Relaxed structures: MgZn2O3

In MgZn2O3, a fraction x of the Mg atoms was replaced by Cd. Every composition used one cell of 12 atoms with 2 of these sites, and the atoms and the lattice relaxed.

CdZn2O3 (P31m), relaxed in PBEsol (VASP):
{"group": "P31m", "cell": {"a": 5.801, "c": 5.441}, "sites": [["Cd", "2b", "1/3", "2/3", 0.9953], ["O", "1a", 0, 0, 0.6316], ["O", "2b", "1/3", "2/3", 0.5895], ["O", "3c", 0, 0.6932, 0.1404], ["Zn", "1a", 0, 0, 0.9966], ["Zn", "3c", 0, 0.6745, 0.4997]]}
